MnPtGe (P63/mmc)

This crystal was derived from MnPtGa (P63/mmc) by replacing Ga by Ge.

How was it computed?
Structure relaxed by PBE in the program VASP. Also run on that structure: r2SCAN (VASP) and all-electron LDA (FLEUR). Relaxed separately: the machine-learned potential PET-OMat-S.

Computing times, on virtual CPUs of a shared server
Method | k-points | One run
PBE (VASP) | 10×10×7 | not given
LDA (FLEUR) | 10×10×7 | 3.1 min on 8 CPUs
r2SCAN (VASP) | 10×10×7 | not given
PET-OMat-S | n/a | under 1 s on 1 CPU
One run is the wall time to compute the 6-atom cell from scratch, at fixed geometry with those k-points, plus any analysis of its bands, orbitals and charges, which differs between methods.

The density of states is a broadened average over interpolated bands, and can be 20% or more from the value at the Fermi level itself. The formation energy's elemental references include antiferromagnetic fcc Mn. The spins were started parallel, and another order may lie lower.

What does the calculation predict?
Property | Method and value
Formation energy (eV/atom) | PBE gives −0.291, PET-OMat-S gives −0.305
Spin moment per atom (μB) | PBE gives 1.20, r2SCAN gives 1.36, LDA gives 1.14
Volume per atom (Å³) | PBE gives 15.22, PET-OMat-S gives 15.39
Bulk modulus (GPa) | PET-OMat-S gives 108
Density of states at E_F (states/eV per atom) | PBE gives 0.63, r2SCAN gives 0.44, LDA gives 0.70

It has no band gap in PBE, and the states at the Fermi level are mainly Mn d and Pt d.

What has been measured?
A sample of this composition has been made, with a cell that fits P-62c (Ackerbauer, 2009).

What is known of its stability?
At 0 K, PET-OMat-S finds it unstable, with imaginary vibration at the zone centre (down to 57i cm⁻¹).

Where are the atoms?
The crystal is hexagonal (P63/mmc). Its primitive cell in extended XYZ format, in Å:
6
Lattice="4.3341 0 0 -2.1671 3.7534 0 0 0 5.6139" pbc="T T T"
Mn 0 0 2.807
Mn 0 0 0
Ge 2.167 1.251 1.403
Ge 0 2.502 4.21
Pt 0 2.502 1.403
Pt 2.167 1.251 4.21